Tetragonal Al5P3Sb2 from first principles

The starting structure is that of AlP (F-43m), with 2/5 of the P replaced by Sb in one ordered arrangement.

We optimised the atoms and lattice with plane-wave PBEsol in VASP, keeping the symmetry. We then ran the hybrid HSE06+D3(BJ) (VASP) on the result. For comparison we relaxed it with the machine-learned potential PET-OMat-S+D3(BJ).

Computing times, on virtual CPUs of a shared server
Method | k-points | One run
PBEsol (VASP) | 6×6×6 | 53 s on 1 CPU
r2SCAN (VASP) | 6×6×6 | 2.6 min on 1 CPU
HSE06+D3(BJ) (VASP) | 3×3×3 | 2.7 min on 1 CPU
PET-OMat-S+D3(BJ) | n/a | under 1 s on 1 CPU
One run is the wall time to compute the 10-atom cell from scratch, at fixed geometry with those k-points, plus any analysis of its bands, orbitals and charges, which differs between methods.

Spin-orbit coupling is left out of the properties listed below, though the crystal holds Sb. The formation energy's elemental references include orthorhombic P.

The crystal is tetragonal (I-4m2). Its primitive cell in fractional coordinates:
a, b, c = 4.064, 4.064, 14.622 Å; α, β, γ = 82.01°, 82.01°, 90°
Al 0.4097 0.4097 0.1806
Al 0 0 0
Al 0.5903 0.5903 0.8194
Al 0.2046 0.2046 0.5909
Al 0.7954 0.7954 0.4091
P 0.455 0.955 0.09
P 0.045 0.545 0.91
P 0.25 0.75 0.5
Sb 0.6474 0.1474 0.7051
Sb 0.8526 0.3526 0.2949

Band gap (eV): PBEsol gives 0.80, HSE06+D3(BJ) gives 1.61
Formation energy (eV/atom): PBEsol gives −0.323, PET-OMat-S+D3(BJ) gives −0.310
Volume per atom (Å³): PBEsol gives 23.68, PET-OMat-S+D3(BJ) gives 23.46
Bulk modulus (GPa): PBEsol gives 71, PET-OMat-S+D3(BJ) gives 71

In PBEsol the gap is direct; the valence edge is mainly Sb p and P p.

At 0 K, PBEsol finds no imaginary vibration at the zone centre.